Computed properties of Ta2NbPN2 (Pm)

The starting structure is that of TaN (P-62m), with 1/3 of the N replaced by P and 1/3 of the Ta replaced by Nb in one ordered arrangement.

How was it computed?
Structure relaxed by r2SCAN in the program VASP. Relaxed separately: the machine-learned potential MACE-MPA-0.

Computing times, on virtual CPUs of a shared Intel Xeon server
Method | k-points | One run
r2SCAN (VASP) | 8×13×8 | 5.4 min on 4 CPUs
revTPSS (VASP) | 8×13×8 | 5.6 min on 2 CPUs
MACE-MPA-0 | n/a | under 1 s on 1 CPU
One run is the wall time to compute the 6-atom cell from scratch, at fixed geometry with those k-points, plus any analysis of its bands, orbitals and charges, which differs between methods.

The formation energy's elemental references include orthorhombic P. The density of states is a broadened average over interpolated bands, and can be 20% or more from the value at the Fermi level itself.

Where are the atoms?
The crystal is monoclinic (Pm). Its primitive cell in JSON:
{"lattice_angstrom": [[0.0, -2.8309, 4.8117], [2.9906, 0.0, 0.0], [0.0, 5.5827, -0.0105]], "species": ["N", "N", "P", "Nb", "Ta", "Ta"], "fractional": [[0.3864, 0.0, 0.9934], [0.985, 0.0, 0.3797], [0.6235, 0.0, 0.6233], [0.2862, 0.5, 0.6613], [0.0567, 0.0, 0.0562], [0.6622, 0.5, 0.2861]]}

What does the calculation predict?
Method | Formation energy (eV/atom) | Volume per atom (Å³) | Bulk modulus (GPa) | Density of states at E_F (states/eV per atom)
r2SCAN | −0.986 | 13.37 | n/a | 0.21
MACE-MPA-0 | −0.759 | 13.53 | 161 | n/a

It has no band gap in r2SCAN, and the states at the Fermi level are mainly Ta d and Nb d.

What is known of its stability?
At 0 K, MACE-MPA-0 finds it unstable, with imaginary vibration in a supercell of 12 atoms (down to 53i cm⁻¹).